Relaxed structures: B

Biaxial strain was applied to pure B in the (10-10) plane. Positive strain is tensile. The atoms and the rest of the lattice relaxed, so that the only stress is the imposed one.

B (R-3m), -0.8% biaxial strain in the (10-10) plane, relaxed in PBEsol (VASP):
{"group": "C2/m", "cell": {"a": 8.472, "b": 4.839, "c": 5.005, "beta": 124.28}, "sites": [["B", "4i", 0.0102, 0, 0.6746], ["B", "4i", 0.2212, 0, 0.073], ["B", "8j", 0.0739, 0.2974, 0.9262], ["B", "8j", 0.1675, 0.1789, 0.3249]]}

B (R-3m), -1.6% biaxial strain in the (10-10) plane, relaxed in PBEsol (VASP):
{"group": "C2/m", "cell": {"a": 8.494, "b": 4.8, "c": 4.978, "beta": 124.52}, "sites": [["B", "4i", 0.0097, 0, 0.6741], ["B", "4i", 0.2208, 0, 0.0731], ["B", "8j", 0.0735, 0.2987, 0.9253], ["B", "8j", 0.1671, 0.1794, 0.3248]]}

B (R-3m), -2.4% biaxial strain in the (10-10) plane, relaxed in PBEsol (VASP):
{"group": "C2/m", "cell": {"a": 8.516, "b": 4.761, "c": 4.952, "beta": 124.76}, "sites": [["B", "4i", 0.0093, 0, 0.6736], ["B", "4i", 0.2205, 0, 0.0733], ["B", "8j", 0.0731, 0.2999, 0.9244], ["B", "8j", 0.1667, 0.1798, 0.3247]]}

B (R-3m), -2.4% biaxial strain in the (10-10) plane, other dimensions held, relaxed in PBEsol (VASP):
{"group": "C2/m", "cell": {"a": 8.449, "b": 4.761, "c": 4.948, "beta": 124.69}, "sites": [["B", "4i", 0.0098, 0, 0.6741], ["B", "4i", 0.2217, 0, 0.0741], ["B", "8j", 0.0736, 0.2996, 0.9249], ["B", "8j", 0.1671, 0.1797, 0.3245]]}
